Na6AsPO8 (P23)

Na6AsPO8 was derived from Ag3PO4 (P-43n) by replacing 50% of the P by As in an ordered pattern, then replacing Ag by Li, then replacing Li by Na.

The geometry is from PBEsol (VASP, 520 eV cutoff) under symmetry constraints. Values from the machine-learned potential SevenNet-0 follow a separate relaxation.

Computing times, on virtual CPUs of a shared server
Method | k-points | One run
PBEsol (VASP) | 6×6×6 | 3.5 min on 1 CPU
SevenNet-0 | n/a | under 1 s on 1 CPU
One run is the wall time to compute the 16-atom cell from scratch, at fixed geometry with those k-points, plus any analysis of its bands, orbitals and charges, which differs between methods.

The formation energy's elemental references include orthorhombic P.

The crystal is cubic, P23 (No. 195), with a = 5.997 Å. Its sites are O 4e (0.150, 0.150, 0.850), 4e (0.335, 0.335, 0.335); As 1b (1/2, 1/2, 1/2); P 1a (0, 0, 0); Na 6g (0, 1/2, 0.242). Na has 4 O at 2.31 to 2.35 Å; As has 4 O at 1.72 Å; P has 4 O at 1.56 Å.

At 0 K, SevenNet-0 finds it unstable, with imaginary vibration at the zone centre (down to 43i cm⁻¹).

Property | PBEsol | SevenNet-0
Band gap (eV) | 3.34 | n/a
Formation energy (eV/atom) | −1.952 | −1.934
Volume per atom (Å³) | 13.48 | 13.98
Harmonic-mean electron mass (m_e) | 0.464 | n/a

In PBEsol the gap is direct; the valence edge is mainly O p; the conduction edge is mainly Na s and O s.